Relaxed structures: Cd5Hg3Se4Te4

In Cd5Hg3Se4Te4, one Hg atom in 6 (site 1 of 3) was replaced by Zn, Ga or Ag. All runs used one cell of 32 atoms, in which the atoms and the lattice relaxed.

Cd5Hg3Se4Te4 (Pm), relaxed in r2SCAN:
{"group": "Pm", "cell": {"a": 7.361, "b": 4.505, "c": 15.53, "beta": 90.01}, "sites": [["Cd", "1a", 0.486, 0, 0.0855], ["Cd", "1a", 0.9904, 0, 0.4253], ["Cd", "1b", 0.0155, 0.5, 0.1598], ["Cd", "1b", 0.4851, 0.5, 0.8303], ["Cd", "1b", 0.5128, 0.5, 0.3423], ["Hg", "1a", 0.008, 0, 0.914], ["Hg", "1a", 0.486, 0, 0.5758], ["Hg", "1b", 0.0099, 0.5, 0.6677], ["Se", "1a", 0.122, 0, 0.5858], ["Se", "1a", 0.1252, 0, 0.0802], ["Se", "1a", 0.6281, 0, 0.417], ["Se", "1b", 0.1244, 0.5, 0.833], ["Te", "1a", 0.6239, 0, 0.916], ["Te", "1b", 0.1278, 0.5, 0.336], ["Te", "1b", 0.6246, 0.5, 0.6618], ["Te", "1b", 0.6302, 0.5, 0.1693]]}

Cd5Hg3Se4Te4 (Pm), relaxed in PBEsol:
{"group": "Pm", "cell": {"a": 7.296, "b": 4.457, "c": 15.401, "beta": 90.01}, "sites": [["Cd", "1a", 0.4859, 0, 0.0855], ["Cd", "1a", 0.9905, 0, 0.425], ["Cd", "1b", 0.0154, 0.5, 0.1599], ["Cd", "1b", 0.4846, 0.5, 0.8308], ["Cd", "1b", 0.5125, 0.5, 0.342], ["Hg", "1a", 0.0094, 0, 0.9141], ["Hg", "1a", 0.486, 0, 0.5757], ["Hg", "1b", 0.01, 0.5, 0.6674], ["Se", "1a", 0.122, 0, 0.5855], ["Se", "1a", 0.125, 0, 0.0801], ["Se", "1a", 0.6279, 0, 0.4172], ["Se", "1b", 0.1237, 0.5, 0.8327], ["Te", "1a", 0.6244, 0, 0.9164], ["Te", "1b", 0.1277, 0.5, 0.3358], ["Te", "1b", 0.6245, 0.5, 0.6625], ["Te", "1b", 0.6304, 0.5, 0.1694]]}

Zn substituting for Hg (site 1 of 3) in Cd5Hg3Se4Te4 (Pm), 1 in 6, relaxed in r2SCAN:
32
Lattice="-7.3317 -4.4783 0.003 7.3317 -4.4783 -0.003 -0.0063 -4.4783 15.4453" pbc="T T T"
Te -2.764 -4.5 1.307
Te 4.567 -4.456 1.304
Hg 0.051 -8.966 1.401
Hg 0.051 -4.468 1.401
Se 1.002 -6.717 2.584
Cd -3.826 -6.717 2.667
Cd 3.664 -6.717 2.685
Se 0.85 -2.239 2.768
Hg 0.058 -6.717 5.08
Te -2.739 -6.717 5.245
Zn 0.152 -2.239 5.162
Te 4.769 -6.717 5.259
Se 0.859 -9.07 6.3
Se 0.859 -4.365 6.3
Hg 3.525 -4.516 6.503
Hg -3.807 -4.441 6.506
Cd -0.08 -8.989 8.815
Cd -0.08 -4.445 8.815
Se -2.743 -8.961 8.972
Se -2.743 -4.473 8.972
Cd -3.583 -6.717 10.131
Cd 3.738 -6.717 10.137
Te 0.906 -6.717 10.195
Te 0.922 -11.196 10.273
Te -2.724 -6.717 12.816
Te 4.601 -6.717 12.818
Cd 0.108 -6.717 12.949
Cd 0.097 -11.196 13.015
Cd -3.79 -8.952 14.123
Cd 3.542 -8.961 14.12
Se 0.895 -8.94 14.249
Se -6.437 -8.973 14.252

Zn substituting for Hg (site 1 of 3) in Cd5Hg3Se4Te4 (Pm), 1 in 6, relaxed in PBEsol:
32
Lattice="-7.2686 -4.4304 0.0026 7.2686 -4.4304 -0.0026 -0.0055 -4.4304 15.3234" pbc="T T T"
Te -2.737 -4.453 1.289
Te 4.532 -4.408 1.286
Hg 0.063 -8.866 1.388
Hg 0.063 -4.425 1.388
Cd -3.8 -6.646 2.632
Se 0.99 -6.646 2.572
Cd 3.63 -6.646 2.654
Se 0.836 -2.215 2.741
Hg 0.075 -6.646 5.061
Zn 0.142 -2.215 5.121
Te -2.711 -6.646 5.182
Te 4.72 -6.646 5.21
Se 0.854 -8.968 6.26
Se 0.854 -4.323 6.26
Hg 3.5 -4.455 6.452
Hg -3.769 -4.405 6.454
Cd -0.079 -8.893 8.752
Cd -0.079 -4.398 8.752
Se -2.721 -8.865 8.897
Se -2.721 -4.426 8.897
Cd -3.555 -6.646 10.058
Te 0.897 -6.646 10.123
Cd 3.701 -6.646 10.061
Te 0.914 -11.076 10.197
Te -2.699 -6.646 12.714
Te 4.562 -6.646 12.714
Cd 0.106 -6.646 12.848
Cd 0.096 -11.076 12.91
Cd -3.759 -8.857 14.013
Cd 3.509 -8.865 14.01
Se -6.384 -8.876 14.141
Se 0.885 -8.845 14.138

Ga substituting for Hg (site 1 of 3) in Cd5Hg3Se4Te4 (Pm), 1 in 6, relaxed in r2SCAN:
32
Lattice="-7.3153 -4.5259 -0.0042 7.3153 -4.5259 0.0042 0.0088 -4.5259 15.4802" pbc="T T T"
Te -2.795 -4.579 1.309
Te 4.521 -4.473 1.313
Hg 0.043 -8.967 1.369
Hg 0.043 -4.611 1.369
Se 1.009 -6.789 2.606
Cd 3.676 -6.789 2.626
Cd -3.92 -6.789 2.664
Se 0.73 -2.263 2.801
Te -2.613 -6.789 5.147
Hg 0.31 -6.789 5.221
Ga 0.102 -2.263 5.201
Te 4.694 -6.789 5.285
Se 0.884 -9.242 6.34
Se 0.884 -4.336 6.34
Hg -3.695 -4.636 6.513
Hg 3.62 -4.416 6.518
Cd -0.077 -9.109 8.866
Cd -0.077 -4.469 8.866
Se -2.743 -9.055 9.007
Se -2.743 -4.522 9.007
Cd -3.556 -6.789 10.176
Te 0.891 -6.789 10.178
Cd 3.72 -6.789 10.161
Te 0.927 -11.315 10.31
Te 4.585 -6.789 12.846
Te -2.718 -6.789 12.863
Cd 0.12 -6.789 12.952
Cd 0.107 -11.315 13.053
Cd -3.78 -9.053 14.145
Cd 3.536 -9.051 14.15
Se -6.43 -9.077 14.238
Se 0.886 -9.027 14.242

Ga substituting for Hg (site 1 of 3) in Cd5Hg3Se4Te4 (Pm), 1 in 6, relaxed in PBEsol:
32
Lattice="-7.2502 -4.4788 -0.0047 7.2502 -4.4788 0.0047 0.0101 -4.4788 15.3466" pbc="T T T"
Te -2.758 -4.528 1.293
Te 4.492 -4.43 1.297
Hg 0.058 -8.898 1.358
Hg 0.058 -4.539 1.358
Cd -3.867 -6.718 2.626
Se 0.997 -6.718 2.575
Cd 3.642 -6.718 2.601
Se 0.738 -2.239 2.747
Te -2.636 -6.718 5.118
Hg 0.217 -6.718 5.124
Te 4.653 -6.718 5.227
Ga 0.125 -2.239 5.164
Se 0.876 -9.088 6.286
Se 0.876 -4.349 6.286
Hg -3.676 -4.55 6.471
Hg 3.574 -4.408 6.475
Cd -0.068 -9.002 8.793
Cd -0.068 -4.434 8.793
Se -2.713 -8.962 8.933
Se -2.713 -4.474 8.933
Cd -3.526 -6.718 10.091
Te 0.888 -6.718 10.113
Cd 3.691 -6.718 10.086
Te 0.92 -11.197 10.215
Te 4.554 -6.718 12.741
Te -2.69 -6.718 12.751
Cd 0.114 -11.197 12.934
Cd 0.121 -6.718 12.852
Cd -3.741 -8.958 14.024
Cd 3.51 -8.957 14.029
Se -6.368 -8.979 14.122
Se 0.882 -8.936 14.127

Ag substituting for Hg (site 1 of 3) in Cd5Hg3Se4Te4 (Pm), 1 in 6, relaxed in r2SCAN:
32
Lattice="-7.3627 -4.4479 -0.0018 7.3627 -4.4479 0.0018 0.0038 -4.4479 15.5785" pbc="T T T"
Te 4.614 -4.462 1.3
Te -2.749 -4.434 1.298
Hg 0.098 -8.95 1.372
Hg 0.098 -4.394 1.372
Cd -3.794 -6.672 2.639
Se 0.887 -6.672 2.634
Cd 3.532 -6.672 2.686
Se 0.929 -2.224 2.669
Hg 0.066 -6.672 5.229
Te 4.702 -6.672 5.234
Ag 0.122 -2.224 5.204
Te -2.782 -6.672 5.271
Se 0.874 -8.918 6.448
Se 0.874 -4.425 6.448
Hg 3.506 -4.528 6.576
Hg -3.857 -4.368 6.574
Cd -0.062 -8.882 8.929
Cd -0.062 -4.462 8.929
Se -2.734 -8.895 9.026
Se -2.734 -4.449 9.026
Cd -3.595 -6.672 10.217
Cd 3.79 -6.672 10.231
Te 0.938 -11.12 10.35
Te 0.955 -6.672 10.37
Te -2.715 -6.672 12.906
Te 4.644 -6.672 12.923
Cd 0.114 -11.12 13.087
Cd 0.119 -6.672 13.1
Se -6.435 -8.89 14.348
Cd -3.785 -8.89 14.255
Se 0.928 -8.901 14.35
Cd 3.577 -8.901 14.257

Ag substituting for Hg (site 1 of 3) in Cd5Hg3Se4Te4 (Pm), 1 in 6, relaxed in PBEsol:
32
Lattice="-7.2918 -4.4005 -0.0024 7.2918 -4.4005 0.0024 0.005 -4.4005 15.4313" pbc="T T T"
Te -2.721 -4.387 1.283
Te 4.571 -4.414 1.285
Hg 0.102 -8.85 1.361
Hg 0.102 -4.351 1.361
Cd -3.767 -6.601 2.607
Se 0.876 -6.601 2.618
Cd 3.5 -6.601 2.66
Se 0.906 -2.2 2.667
Te -2.756 -6.601 5.209
Hg 0.065 -6.601 5.189
Te 4.667 -6.601 5.178
Ag 0.113 -2.2 5.158
Se 0.863 -8.838 6.38
Se 0.863 -4.364 6.38
Hg 3.479 -4.475 6.51
Hg -3.813 -4.326 6.508
Cd -0.057 -8.789 8.843
Cd -0.057 -4.412 8.843
Se -2.707 -8.8 8.936
Se -2.707 -4.402 8.936
Cd -3.561 -6.601 10.123
Cd 3.753 -6.601 10.136
Te 0.929 -11.001 10.258
Te 0.946 -6.601 10.272
Te -2.686 -6.601 12.782
Te 4.601 -6.601 12.8
Cd 0.113 -11.001 12.964
Cd 0.12 -6.601 12.973
Cd -3.747 -8.795 14.121
Cd 3.545 -8.807 14.123
Se -6.374 -8.796 14.218
Se 0.918 -8.805 14.22
